Computed properties of Mg2NiZn3 (R-3m)

This crystal was derived from Mg2NiCu3 (R-3m) by replacing Cu by Zn.

We optimised the atoms and lattice with plane-wave r2SCAN in our DFT code, keeping the symmetry. For comparison we relaxed it with the hybrid HSE06 (our DFT code), PBEsol (our DFT code) and the machine-learned potential PET-OMat-S.

Computing times, on virtual CPUs of a shared AMD EPYC server
Method | k-points | One run
r2SCAN (our DFT code) | 9×9×9 | 43 s on 1 CPU
PBEsol (our DFT code) | 9×9×9 | 30 s on 1 CPU
revTPSS (VASP) | 9×9×9 | not given
TM (VASP) | 9×9×9 | not given
HSE06 (our DFT code) | 7×7×7 | 38 s on 4 CPUs
PET-OMat-S | n/a | under 1 s on 1 CPU
One run is the wall time to compute the 6-atom cell from scratch, at fixed geometry with those k-points, plus any analysis of its bands, orbitals and charges, which differs between methods.

The properties listed below are for a state with no moment on Ni. HSE06 tends to make a metal's bands too wide and its moments too large, so a GGA is often nearer to measurement. The density of states is a broadened average over interpolated bands, and can be 20% or more from the value at the Fermi level itself.

The crystal is trigonal (R-3m). Its primitive cell in extended XYZ format, in Å:
6
Lattice="2.5134 1.4511 4.0977 -2.5134 1.4511 4.0977 0 -2.9022 4.0977" pbc="T T T"
Mg 0 0 4.566
Mg 0 0 7.727
Ni 0 0 0
Zn 0 -1.451 2.049
Zn 1.257 0.726 2.049
Zn -1.257 0.726 2.049

Formation energy (eV/atom): r2SCAN gives −0.246, HSE06 gives −0.230, PBEsol gives −0.246, PET-OMat-S gives −0.245
Volume per atom (Å³): r2SCAN gives 14.94, HSE06 gives 15.43, PBEsol gives 14.80, PET-OMat-S gives 15.45
Bulk modulus (GPa): HSE06 gives 82, PBEsol gives 93, PET-OMat-S gives 79
Density of states at E_F (states/eV per atom): r2SCAN gives 0.30, HSE06 gives 0.24, PBEsol gives 0.31
Shear modulus (GPa): PBEsol gives 62, PET-OMat-S gives 50
Debye temperature from elasticity (K): PBEsol gives 445, PET-OMat-S gives 403
Highest phonon at Γ (cm⁻¹): r2SCAN gives 300, HSE06 gives 287, PBEsol gives 304, PET-OMat-S gives 294

It has no band gap in r2SCAN. It has none in HSE06 either.

At 0 K, r2SCAN finds no imaginary vibration at the zone centre.